Computed properties of CoMoAl10 (P312)

This crystal was derived from WMoAl10 (P312; itself made from MoAl5 by substitution) by replacing W by Co.

PBE: plane-wave DFT (VASP), gave the structure
MACE-MPA-0: machine-learned potential, relaxed for itself

Computing times, on virtual CPUs of a shared server
Method | k-points | One run
PBE (VASP) | 8×8×4 | 3.7 min on 1 CPU
MACE-MPA-0 | n/a | under 1 s on 1 CPU
One run is the wall time to compute the 12-atom cell from scratch, at fixed geometry with those k-points, plus any analysis of its bands, orbitals and charges, which differs between methods.

The density of states is a broadened average over interpolated bands, and can be 20% or more from the value at the Fermi level itself. The properties listed below are for a state with no moment on Co.

The crystal is trigonal (P312). Its primitive cell in POSCAR format:
CoMoAl10
1.0
4.8585 0 0
-2.4292 4.2076 0
0 0 8.8585
Al Mo Co
10 1 1
Direct
0.6539 0.9961 0.7533
0.0039 0.6578 0.7533
0.6539 0.6578 0.2467
0 0 0.5
0.3422 0.9961 0.2467
0.6667 0.3333 0
0.3422 0.3461 0.7533
0 0 0
0.3333 0.6667 0.5
0.0039 0.3461 0.2467
0.6667 0.3333 0.5
0.3333 0.6667 0

Property | Method and value
Formation energy (eV/atom) | PBE gives −0.145, MACE-MPA-0 gives −0.166
Volume per atom (Å³) | PBE gives 15.09, MACE-MPA-0 gives 14.75
Bulk modulus (GPa) | MACE-MPA-0 gives 120
Density of states within 0.4 eV of E_F (states/eV per atom) | PBE gives 0.45

It has no band gap in PBE.

At 0 K, MACE-MPA-0 finds no imaginary vibration in a supercell of 48 atoms.